Relaxed structures: Cd3HgTe4

A uniaxial stress strained Cd3HgTe4 along [1-100]. Positive strain is tensile. Indices refer to the conventional cell of the ordered crystal (R3m). On the cubic axes of the simpler crystal in which Cd and Hg aren't told apart, [1-100] is of the type <211>. The atoms and the rest of the lattice relaxed, so that the only stress is the imposed one.

Cd3HgTe4 (R3m), relaxed in PBEsol+D3(BJ) (SIESTA):
{"group": "R3m", "cell": {"a": 4.555, "c": 44.523}, "sites": [["Cd", "3a", 0, 0, 0.2497], ["Cd", "3a", 0, 0, 0.5], ["Cd", "3a", 0, 0, 0.7503], ["Hg", "3a", 0, 0, 0.0002], ["Te", "3a", 0, 0, 0.1873], ["Te", "3a", 0, 0, 0.4375], ["Te", "3a", 0, 0, 0.6877], ["Te", "3a", 0, 0, 0.9373]]}

Cd3HgTe4 (R3m), +0.75% uniaxial strain along [1-100], relaxed in HSE06 (our DFT code):
{"group": "Cm", "cell": {"a": 8.1, "b": 4.627, "c": 15.352, "beta": 99.87}, "sites": [["Cd", "2a", 0.0004, 0.5, 0.4998], ["Cd", "2a", 0.2503, 0, 0.7498], ["Cd", "2a", 0.2504, 0.5, 0.2495], ["Hg", "2a", 0.0004, 0, 0.9998], ["Te", "2a", 0.0621, 0.5, 0.6879], ["Te", "2a", 0.0622, 0, 0.1878], ["Te", "2a", 0.3121, 0.5, 0.4377], ["Te", "2a", 0.3121, 0, 0.9378]]}

Cd3HgTe4 (R3m), +0.75% uniaxial strain along [1-100], relaxed in PBEsol (our DFT code):
{"group": "Cm", "cell": {"a": 8.018, "b": 4.58, "c": 15.181, "beta": 99.88}, "sites": [["Cd", "2a", 0.0005, 0.5, 0.4998], ["Cd", "2a", 0.2503, 0, 0.7494], ["Cd", "2a", 0.2505, 0.5, 0.2498], ["Hg", "2a", 0.0004, 0, 0.9998], ["Te", "2a", 0.0621, 0.5, 0.6878], ["Te", "2a", 0.0623, 0, 0.1883], ["Te", "2a", 0.3119, 0, 0.9373], ["Te", "2a", 0.3122, 0.5, 0.438]]}

Cd3HgTe4 (R3m), +0.75% uniaxial strain along [1-100], relaxed in r2SCAN (our DFT code):
{"group": "Cm", "cell": {"a": 8.1, "b": 4.626, "c": 15.341, "beta": 99.86}, "sites": [["Cd", "2a", 0.0004, 0.5, 0.4998], ["Cd", "2a", 0.2502, 0, 0.7495], ["Cd", "2a", 0.2504, 0.5, 0.2496], ["Hg", "2a", 0.0005, 0, 0.9998], ["Te", "2a", 0.0621, 0.5, 0.6878], ["Te", "2a", 0.0623, 0, 0.1883], ["Te", "2a", 0.3119, 0, 0.9373], ["Te", "2a", 0.3122, 0.5, 0.4379]]}

Cd3HgTe4 (R3m), +0.75% uniaxial strain along [1-100], relaxed in PBEsol+D3(BJ) (SIESTA):
{"group": "Cm", "cell": {"a": 7.95, "b": 4.54, "c": 15.031, "beta": 99.85}, "sites": [["Cd", "2a", 0.0003, 0.5, 0.4996], ["Cd", "2a", 0.2501, 0, 0.7488], ["Cd", "2a", 0.2507, 0.5, 0.2506], ["Hg", "2a", 0.0004, 0, 0.9993], ["Te", "2a", 0.062, 0.5, 0.6878], ["Te", "2a", 0.0623, 0, 0.1884], ["Te", "2a", 0.3119, 0, 0.9371], ["Te", "2a", 0.3122, 0.5, 0.4384]]}

Cd3HgTe4 (R3m), +1.5% uniaxial strain along [1-100], relaxed in HSE06 (our DFT code):
{"group": "Cm", "cell": {"a": 8.161, "b": 4.613, "c": 15.319, "beta": 99.72}, "sites": [["Cd", "2a", 0.0008, 0.5, 0.4996], ["Cd", "2a", 0.2506, 0, 0.7496], ["Cd", "2a", 0.2508, 0.5, 0.2493], ["Hg", "2a", 0.0009, 0, 0.9996], ["Te", "2a", 0.0616, 0.5, 0.688], ["Te", "2a", 0.0619, 0, 0.188], ["Te", "2a", 0.3117, 0, 0.938], ["Te", "2a", 0.3117, 0.5, 0.4379]]}

Cd3HgTe4 (R3m), +1.5% uniaxial strain along [1-100], relaxed in PBEsol (our DFT code):
{"group": "Cm", "cell": {"a": 8.078, "b": 4.565, "c": 15.146, "beta": 99.71}, "sites": [["Cd", "2a", 0.0009, 0.5, 0.4996], ["Cd", "2a", 0.2506, 0, 0.7492], ["Cd", "2a", 0.2509, 0.5, 0.2496], ["Hg", "2a", 0.0008, 0, 0.9995], ["Te", "2a", 0.0616, 0.5, 0.688], ["Te", "2a", 0.0619, 0, 0.1885], ["Te", "2a", 0.3114, 0, 0.9375], ["Te", "2a", 0.3118, 0.5, 0.4382]]}

Cd3HgTe4 (R3m), +1.5% uniaxial strain along [1-100], relaxed in r2SCAN (our DFT code):
{"group": "Cm", "cell": {"a": 8.16, "b": 4.611, "c": 15.306, "beta": 99.69}, "sites": [["Cd", "2a", 0.0008, 0.5, 0.4996], ["Cd", "2a", 0.2506, 0, 0.7493], ["Cd", "2a", 0.2508, 0.5, 0.2495], ["Hg", "2a", 0.0009, 0, 0.9996], ["Te", "2a", 0.0616, 0.5, 0.688], ["Te", "2a", 0.062, 0, 0.1885], ["Te", "2a", 0.3115, 0, 0.9375], ["Te", "2a", 0.3118, 0.5, 0.4381]]}

Cd3HgTe4 (R3m), +1.5% uniaxial strain along [1-100], relaxed in PBEsol+D3(BJ) (SIESTA):
{"group": "Cm", "cell": {"a": 8.01, "b": 4.525, "c": 14.991, "beta": 99.66}, "sites": [["Cd", "2a", 0.0008, 0.5, 0.4994], ["Cd", "2a", 0.2506, 0, 0.7485], ["Cd", "2a", 0.2512, 0.5, 0.2503], ["Hg", "2a", 0.0007, 0, 0.9991], ["Te", "2a", 0.0616, 0.5, 0.688], ["Te", "2a", 0.0619, 0, 0.1886], ["Te", "2a", 0.3113, 0, 0.9373], ["Te", "2a", 0.3118, 0.5, 0.4387]]}

Cd3HgTe4 (R3m), +2.25% uniaxial strain along [1-100], relaxed in HSE06 (our DFT code):
{"group": "Cm", "cell": {"a": 8.221, "b": 4.599, "c": 15.286, "beta": 99.59}, "sites": [["Cd", "2a", 0.0011, 0.5, 0.4994], ["Cd", "2a", 0.251, 0, 0.7494], ["Cd", "2a", 0.2513, 0.5, 0.2491], ["Hg", "2a", 0.0013, 0, 0.9994], ["Te", "2a", 0.0612, 0.5, 0.6882], ["Te", "2a", 0.0616, 0, 0.1882], ["Te", "2a", 0.3113, 0, 0.9381], ["Te", "2a", 0.3113, 0.5, 0.4381]]}

Cd3HgTe4 (R3m), +2.25% uniaxial strain along [1-100], relaxed in PBEsol (our DFT code):
{"group": "Cm", "cell": {"a": 8.138, "b": 4.55, "c": 15.111, "beta": 99.55}, "sites": [["Cd", "2a", 0.0013, 0.5, 0.4994], ["Cd", "2a", 0.251, 0, 0.749], ["Cd", "2a", 0.2513, 0.5, 0.2494], ["Hg", "2a", 0.0012, 0, 0.9993], ["Te", "2a", 0.0612, 0.5, 0.6882], ["Te", "2a", 0.0616, 0, 0.1887], ["Te", "2a", 0.311, 0, 0.9376], ["Te", "2a", 0.3114, 0.5, 0.4384]]}

Cd3HgTe4 (R3m), +2.25% uniaxial strain along [1-100], relaxed in r2SCAN (our DFT code):
{"group": "Cm", "cell": {"a": 8.221, "b": 4.597, "c": 15.271, "beta": 99.54}, "sites": [["Cd", "2a", 0.0012, 0.5, 0.4994], ["Cd", "2a", 0.2509, 0, 0.7491], ["Cd", "2a", 0.2513, 0.5, 0.2493], ["Hg", "2a", 0.0014, 0, 0.9994], ["Te", "2a", 0.0612, 0.5, 0.6882], ["Te", "2a", 0.0616, 0, 0.1887], ["Te", "2a", 0.3111, 0, 0.9377], ["Te", "2a", 0.3114, 0.5, 0.4383]]}

Cd3HgTe4 (R3m), +2.25% uniaxial strain along [1-100], relaxed in PBEsol+D3(BJ) (SIESTA):
{"group": "Cm", "cell": {"a": 8.069, "b": 4.508, "c": 14.954, "beta": 99.49}, "sites": [["Cd", "2a", 0.0013, 0.5, 0.4992], ["Cd", "2a", 0.251, 0, 0.7484], ["Cd", "2a", 0.2517, 0.5, 0.2501], ["Hg", "2a", 0.0012, 0, 0.9988], ["Te", "2a", 0.0611, 0.5, 0.6883], ["Te", "2a", 0.0616, 0, 0.1888], ["Te", "2a", 0.3107, 0, 0.9376], ["Te", "2a", 0.3114, 0.5, 0.4389]]}

Cd3HgTe4 (R3m), +2.25% uniaxial strain along [1-100], other dimensions held, relaxed in HSE06 (our DFT code):
{"group": "Cm", "cell": {"a": 8.221, "b": 4.642, "c": 15.395, "beta": 100.25}, "sites": [["Cd", "2a", 0.0011, 0.5, 0.4995], ["Cd", "2a", 0.2509, 0, 0.7494], ["Cd", "2a", 0.2513, 0.5, 0.2492], ["Hg", "2a", 0.001, 0, 0.9995], ["Te", "2a", 0.0613, 0.5, 0.6882], ["Te", "2a", 0.0617, 0, 0.1881], ["Te", "2a", 0.3113, 0, 0.9381], ["Te", "2a", 0.3114, 0.5, 0.438]]}

Cd3HgTe4 (R3m), +2.25% uniaxial strain along [1-100], other dimensions held, relaxed in PBEsol (our DFT code):
{"group": "Cm", "cell": {"a": 8.138, "b": 4.595, "c": 15.227, "beta": 100.26}, "sites": [["Cd", "2a", 0.0012, 0.5, 0.4995], ["Cd", "2a", 0.251, 0, 0.7491], ["Cd", "2a", 0.2514, 0.5, 0.2494], ["Hg", "2a", 0.001, 0, 0.9993], ["Te", "2a", 0.0612, 0.5, 0.6881], ["Te", "2a", 0.0618, 0, 0.1886], ["Te", "2a", 0.311, 0, 0.9376], ["Te", "2a", 0.3114, 0.5, 0.4383]]}

Cd3HgTe4 (R3m), +2.25% uniaxial strain along [1-100], other dimensions held, relaxed in r2SCAN (our DFT code):
{"group": "Cm", "cell": {"a": 8.221, "b": 4.642, "c": 15.386, "beta": 100.26}, "sites": [["Cd", "2a", 0.0011, 0.5, 0.4995], ["Cd", "2a", 0.2509, 0, 0.7491], ["Cd", "2a", 0.2513, 0.5, 0.2493], ["Hg", "2a", 0.0011, 0, 0.9995], ["Te", "2a", 0.0613, 0.5, 0.6881], ["Te", "2a", 0.0617, 0, 0.1886], ["Te", "2a", 0.3111, 0, 0.9377], ["Te", "2a", 0.3114, 0.5, 0.4382]]}

Cd3HgTe4 (R3m), +2.25% uniaxial strain along [1-100], other dimensions held, relaxed in PBEsol+D3(BJ) (SIESTA):
{"group": "Cm", "cell": {"a": 8.069, "b": 4.556, "c": 15.08, "beta": 100.27}, "sites": [["Cd", "2a", 0.0011, 0.5, 0.4993], ["Cd", "2a", 0.2509, 0, 0.7486], ["Cd", "2a", 0.2518, 0.5, 0.2501], ["Hg", "2a", 0.0014, 0, 0.9988], ["Te", "2a", 0.0611, 0.5, 0.6883], ["Te", "2a", 0.0616, 0, 0.1886], ["Te", "2a", 0.3109, 0, 0.9376], ["Te", "2a", 0.3112, 0.5, 0.4388]]}
